Co3PO4F3 (R3)

The starting structure is that of Sn3PO4F3 (R3), with Sn replaced by Co.

Method
VASP relaxed the atoms and the lattice in PBE+U, with PBE PAW potentials (O, F, P, Co), a 520 eV cutoff, Gaussian smearing of 0.05 eV, U = 3.32 eV on Co d and 4×4×3 k-points along the computed cell's own vectors. r2SCAN was run once at that geometry, with no U, from the same starting spins. The spins are collinear and spin–orbit coupling is left out, so no moment has an orbital part. An atom's moment is the part within a sphere round it, so the atoms' moments needn't add up to the cell's. In a test, such moments on V to Ni lay typically 0.2 to 0.4 μB from measured ordered moments. In a test, a search of spin orders like the one below ended with antiparallel spins for three in four known antiferromagnets, and with parallel ones for seven in eight ferromagnets.

Computing times, on virtual CPUs of a shared Intel Xeon server
Method | k-points | Work | Runs | Total CPU time
PBE+U (VASP) | 4×4×3 | 1 cell of 22 atoms, relaxed | 12 | 59 h
r2SCAN (VASP) | 4×4×3 | 1 cell of 22 atoms, fixed geometry | 1 | 8.4 h
A total includes any relaxation, mostly from another method's geometry, and further runs for band edges, spin states, other properties or references, whose cells and meshes can differ.

A machine-learned potential finds that the relaxed structure, once disturbed, distorts and gains about 78 meV per atom or more. The PBE+U formation energy is against the pure elements, each relaxed by the same method but with no U on Co. It includes the fitted corrections of Wang et al. (2021) that the Materials Project uses: −0.687 eV for each O, −0.462 eV for each F and −1.638 eV for each Co. In a test on known compounds, such values lay typically 0.05 eV per atom from measured enthalpies, and over 0.18 in one case of ten. It doesn't show whether the crystal is stable against other compounds.

Structure
The crystal is trigonal (R3). Its 22-atom cell in JSON:
{"lattice_angstrom": [[6.003, -3.4658, -1.3453], [-6.003, -3.4658, -1.3453], [0.0, 0.0, -8.0718]], "species": ["O", "O", "O", "O", "O", "O", "O", "O", "F", "F", "F", "F", "F", "F", "P", "P", "Co", "Co", "Co", "Co", "Co", "Co"], "fractional": [[0.0, 0.0, 0.7838], [0.2156, 0.2235, 0.947], [0.0079, 0.7844, 0.5548], [0.7765, 0.9921, 0.5587], [0.0, 0.0, 0.2838], [0.2156, 0.2235, 0.447], [0.0079, 0.7844, 0.0548], [0.7765, 0.9921, 0.0587], [0.6114, 0.5281, 0.9863], [0.4719, 0.0834, 0.7504], [0.9166, 0.3886, 0.7921], [0.6114, 0.5281, 0.4863], [0.4719, 0.0834, 0.2504], [0.9166, 0.3886, 0.2921], [0.0, 0.0, 0.4788], [0.0, 0.0, 0.9788], [0.3455, 0.2606, 0.6485], [0.7394, 0.0849, 0.7788], [0.9151, 0.6545, 0.8213], [0.3455, 0.2606, 0.1485], [0.7394, 0.0849, 0.2788], [0.9151, 0.6545, 0.3213]]}

Spin moments in μB, in the same order of atoms:
PBE+U: 0.02 −0.02 0.02 −0.02 −0.02 0.02 −0.02 0.02 0.00 0.00 0.00 0.00 0.00 0.00 0.00 0.00 2.74 −2.74 2.74 −2.74 2.74 −2.74
r2SCAN: 0.02 −0.02 0.02 −0.03 −0.02 0.02 −0.02 0.03 0.00 0.00 0.00 0.00 0.00 0.00 0.00 0.00 2.70 −2.70 2.70 −2.70 2.70 −2.70

Results
Property | Method and value
Net spin moment of the 22-atom cell | PBE+U gives 0.00 μB, r2SCAN gives 0.00 μB
Formation energy | PBE+U gives −2.077 eV/atom
Volume | PBE+U gives 15.27 Å³ per atom

In PBE+U the state given has antiparallel spins that cancel, and a gap at the computed k-points. Its spins started with sizes of 4 μB on Co. The cell was doubled to hold this order. The crystal was first relaxed from a start with parallel spins, and two other patterns of signs were then tried at that geometry. The lower lay 28 meV per atom of Co below the first state, so it was relaxed in its turn and is the one given. The first had parallel spins, with a net moment of 18.00 μB for this cell. An order that wasn't tried may lie lower. The relaxation kept the symmetry of the atoms and their starting spins. Any distortions of under 0.02 Å were then averaged out.